Relaxed structures: LaCu2GaGe

In LaCu2GaGe, one Ga atom in 5 was replaced by Zn, Sn or Au. All runs used one cell of 25 atoms, in which the atoms and the lattice relaxed.

LaCu2GaGe (I4mm), relaxed in SG4 (VASP):
{"group": "I4mm", "cell": {"a": 4.208, "c": 10.011}, "sites": [["Cu", "4b", 0, 0.5, 0.2479], ["Ga", "2a", 0, 0, 0.3725], ["Ge", "2a", 0, 0, 0.6244], ["La", "2a", 0, 0, 0.0004]]}

LaCu2GaGe (I4mm), relaxed in r2SCAN+SOC (our DFT code):
{"group": "I4mm", "cell": {"a": 4.246, "c": 10.099}, "sites": [["Cu", "4b", 0, 0.5, 0.2483], ["Ga", "2a", 0, 0, 0.3716], ["Ge", "2a", 0, 0, 0.6251], ["La", "2a", 0, 0, 0.9998]]}

LaCu2GaGe (I4mm), relaxed in HSE06 (our DFT code):
{"group": "I4mm", "cell": {"a": 4.262, "c": 10.168}, "sites": [["Cu", "4b", 0, 0.5, 0.2475], ["Ga", "2a", 0, 0, 0.3735], ["Ge", "2a", 0, 0, 0.6235], ["La", "2a", 0, 0, 0.001]]}

Zn substituting for Ga in LaCu2GaGe (I4mm), 1 in 5, relaxed in r2SCAN (our DFT code):
{"group": "I4", "cell": {"a": 9.504, "c": 10.074}, "sites": [["Cu", "4b", 0, 0.5, 0.2488], ["Cu", "8c", 0.0985, 0.1978, 0.7482], ["Cu", "8c", 0.1005, 0.2016, 0.2471], ["Ga", "8c", 0.1002, 0.7001, 0.8722], ["Ge", "2a", 0, 0, 0.6211], ["Ge", "8c", 0.1006, 0.6999, 0.1263], ["La", "2a", 0, 0, 0.0021], ["La", "8c", 0.0997, 0.6998, 0.4999], ["Zn", "2a", 0, 0, 0.3693]]}

Zn substituting for Ga in LaCu2GaGe (I4mm), 1 in 5, relaxed in PBEsol (our DFT code):
{"group": "I4", "cell": {"a": 9.425, "c": 9.963}, "sites": [["Cu", "4b", 0, 0.5, 0.2485], ["Cu", "8c", 0.0985, 0.1976, 0.7479], ["Cu", "8c", 0.1003, 0.2015, 0.2469], ["Ga", "8c", 0.1001, 0.7002, 0.8724], ["Ge", "2a", 0, 0, 0.6204], ["Ge", "8c", 0.1009, 0.6997, 0.1262], ["La", "2a", 0, 0, 0.0028], ["La", "8c", 0.0998, 0.6998, 0.5003], ["Zn", "2a", 0, 0, 0.37]]}

Zn substituting for Ga in LaCu2GaGe (I4mm), 1 in 5, relaxed in SG4 (VASP):
{"group": "I4", "cell": {"a": 9.424, "c": 9.976}, "sites": [["Cu", "4b", 0, 0.5, 0.2485], ["Cu", "8c", 0.0985, 0.1978, 0.7478], ["Cu", "8c", 0.1002, 0.2014, 0.2466], ["Ga", "8c", 0.1003, 0.7002, 0.8729], ["Ge", "2a", 0, 0, 0.6204], ["Ge", "8c", 0.1007, 0.6997, 0.1257], ["La", "2a", 0, 0, 0.0027], ["La", "8c", 0.0998, 0.6998, 0.5005], ["Zn", "2a", 0, 0, 0.3708]]}

Zn substituting for Ga in LaCu2GaGe (I4mm), 1 in 5, relaxed in r2SCAN+SOC (our DFT code):
{"group": "I4", "cell": {"a": 9.504, "c": 10.072}, "sites": [["Cu", "4b", 0, 0.5, 0.2488], ["Cu", "8c", 0.0984, 0.1978, 0.7482], ["Cu", "8c", 0.1004, 0.2015, 0.2471], ["Ga", "8c", 0.1003, 0.7001, 0.8722], ["Ge", "2a", 0, 0, 0.6212], ["Ge", "8c", 0.1006, 0.6999, 0.1264], ["La", "2a", 0, 0, 0.002], ["La", "8c", 0.0997, 0.6998, 0.4999], ["Zn", "2a", 0, 0, 0.3695]]}

Zn substituting for Ga in LaCu2GaGe (I4mm), 1 in 5, relaxed in HSE06 (our DFT code):
{"group": "I4", "cell": {"a": 9.549, "c": 10.139}, "sites": [["Cu", "4b", 0, 0.5, 0.2483], ["Cu", "8c", 0.0987, 0.198, 0.7475], ["Cu", "8c", 0.1013, 0.2028, 0.2457], ["Ga", "8c", 0.1, 0.7, 0.8743], ["Ge", "2a", 0, 0, 0.62], ["Ge", "8c", 0.1003, 0.7, 0.125], ["La", "2a", 0, 0, 0.0033], ["La", "8c", 0.0998, 0.6995, 0.5013], ["Zn", "2a", 0, 0, 0.3701]]}

Sn substituting for Ga in LaCu2GaGe (I4mm), 1 in 5, relaxed in r2SCAN (our DFT code):
{"group": "I4", "cell": {"a": 9.547, "c": 10.169}, "sites": [["Cu", "4b", 0, 0.5, 0.2487], ["Cu", "8c", 0.1058, 0.2019, 0.75], ["Cu", "8c", 0.1088, 0.2162, 0.2426], ["Ga", "8c", 0.0931, 0.702, 0.8736], ["Ge", "2a", 0, 0, 0.6363], ["Ge", "8c", 0.0995, 0.6986, 0.1244], ["La", "2a", 0, 0, 0.0048], ["La", "8c", 0.1005, 0.7, 0.4999], ["Sn", "2a", 0, 0, 0.3639]]}

Sn substituting for Ga in LaCu2GaGe (I4mm), 1 in 5, relaxed in PBEsol (our DFT code):
{"group": "I4", "cell": {"a": 9.461, "c": 10.069}, "sites": [["Cu", "4b", 0, 0.5, 0.2486], ["Cu", "8c", 0.1057, 0.2013, 0.7495], ["Cu", "8c", 0.1089, 0.2165, 0.2426], ["Ga", "8c", 0.0926, 0.7023, 0.8743], ["Ge", "2a", 0, 0, 0.6353], ["Ge", "8c", 0.0995, 0.6987, 0.1246], ["La", "2a", 0, 0, 0.0057], ["La", "8c", 0.1004, 0.7001, 0.4999], ["Sn", "2a", 0, 0, 0.3633]]}

Sn substituting for Ga in LaCu2GaGe (I4mm), 1 in 5, relaxed in SG4 (VASP):
{"group": "I4", "cell": {"a": 9.457, "c": 10.083}, "sites": [["Cu", "4b", 0, 0.5, 0.2486], ["Cu", "8c", 0.1052, 0.2012, 0.7492], ["Cu", "8c", 0.1086, 0.216, 0.2427], ["Ga", "8c", 0.093, 0.7023, 0.8749], ["Ge", "2a", 0, 0, 0.6342], ["Ge", "8c", 0.0996, 0.6987, 0.1242], ["La", "2a", 0, 0, 0.0057], ["La", "8c", 0.1003, 0.7, 0.5001], ["Sn", "2a", 0, 0, 0.3639]]}

Sn substituting for Ga in LaCu2GaGe (I4mm), 1 in 5, relaxed in r2SCAN+SOC (our DFT code):
{"group": "I4", "cell": {"a": 9.545, "c": 10.171}, "sites": [["Cu", "4b", 0, 0.5, 0.2487], ["Cu", "8c", 0.1057, 0.2018, 0.75], ["Cu", "8c", 0.1088, 0.2162, 0.2426], ["Ga", "8c", 0.0931, 0.702, 0.8737], ["Ge", "2a", 0, 0, 0.6362], ["Ge", "8c", 0.0995, 0.6986, 0.1244], ["La", "2a", 0, 0, 0.0048], ["La", "8c", 0.1005, 0.7, 0.4999], ["Sn", "2a", 0, 0, 0.3639]]}

Sn substituting for Ga in LaCu2GaGe (I4mm), 1 in 5, relaxed in HSE06 (our DFT code):
{"group": "I4", "cell": {"a": 9.577, "c": 10.234}, "sites": [["Cu", "4b", 0, 0.5, 0.2477], ["Cu", "8c", 0.1049, 0.202, 0.7489], ["Cu", "8c", 0.1074, 0.214, 0.2429], ["Ga", "8c", 0.0939, 0.7023, 0.875], ["Ge", "2a", 0, 0, 0.6345], ["Ge", "8c", 0.0998, 0.6987, 0.1228], ["La", "2a", 0, 0, 0.0057], ["La", "8c", 0.1006, 0.7, 0.501], ["Sn", "2a", 0, 0, 0.3673]]}

Au substituting for Ga in LaCu2GaGe (I4mm), 1 in 5, relaxed in r2SCAN (our DFT code):
{"group": "I4", "cell": {"a": 9.542, "c": 10.077}, "sites": [["Au", "2a", 0, 0, 0.3604], ["Cu", "4b", 0, 0.5, 0.2499], ["Cu", "8c", 0.1032, 0.1947, 0.7494], ["Cu", "8c", 0.1099, 0.2205, 0.2415], ["Ga", "8c", 0.0906, 0.7033, 0.8761], ["Ge", "2a", 0, 0, 0.6248], ["Ge", "8c", 0.1011, 0.6984, 0.128], ["La", "2a", 0, 0, 0.015], ["La", "8c", 0.0977, 0.7041, 0.4963]]}

Au substituting for Ga in LaCu2GaGe (I4mm), 1 in 5, relaxed in PBEsol (our DFT code):
{"group": "I4", "cell": {"a": 9.469, "c": 9.958}, "sites": [["Au", "2a", 0, 0, 0.3589], ["Cu", "4b", 0, 0.5, 0.2496], ["Cu", "8c", 0.1031, 0.1934, 0.7487], ["Cu", "8c", 0.1095, 0.2211, 0.2419], ["Ga", "8c", 0.0897, 0.7038, 0.8768], ["Ge", "2a", 0, 0, 0.6219], ["Ge", "8c", 0.1019, 0.6981, 0.1286], ["La", "2a", 0, 0, 0.0164], ["La", "8c", 0.0977, 0.7044, 0.4961]]}

Au substituting for Ga in LaCu2GaGe (I4mm), 1 in 5, relaxed in SG4 (VASP):
{"group": "I4", "cell": {"a": 9.465, "c": 9.969}, "sites": [["Au", "2a", 0, 0, 0.3603], ["Cu", "4b", 0, 0.5, 0.2493], ["Cu", "8c", 0.1026, 0.1935, 0.7484], ["Cu", "8c", 0.1089, 0.2199, 0.2422], ["Ga", "8c", 0.0903, 0.7037, 0.8771], ["Ge", "2a", 0, 0, 0.6209], ["Ge", "8c", 0.1019, 0.6983, 0.1281], ["La", "2a", 0, 0, 0.0157], ["La", "8c", 0.0979, 0.704, 0.4966]]}

Au substituting for Ga in LaCu2GaGe (I4mm), 1 in 5, relaxed in r2SCAN+SOC (our DFT code):
{"group": "I4", "cell": {"a": 9.542, "c": 10.07}, "sites": [["Au", "2a", 0, 0, 0.3616], ["Cu", "4b", 0, 0.5, 0.2497], ["Cu", "8c", 0.1031, 0.1947, 0.7492], ["Cu", "8c", 0.1094, 0.2195, 0.2419], ["Ga", "8c", 0.0908, 0.7032, 0.8759], ["Ge", "2a", 0, 0, 0.6246], ["Ge", "8c", 0.1011, 0.6984, 0.1279], ["La", "2a", 0, 0, 0.0148], ["La", "8c", 0.0978, 0.7041, 0.4962]]}

Au substituting for Ga in LaCu2GaGe (I4mm), 1 in 5, relaxed in HSE06 (our DFT code):
{"group": "I4", "cell": {"a": 9.585, "c": 10.136}, "sites": [["Au", "2a", 0, 0, 0.3655], ["Cu", "4b", 0, 0.5, 0.2489], ["Cu", "8c", 0.1021, 0.1954, 0.7481], ["Cu", "8c", 0.1083, 0.2175, 0.2414], ["Ga", "8c", 0.0921, 0.7032, 0.8771], ["Ge", "2a", 0, 0, 0.6228], ["Ge", "8c", 0.1013, 0.6988, 0.1264], ["La", "2a", 0, 0, 0.0139], ["La", "8c", 0.0983, 0.7027, 0.4982]]}
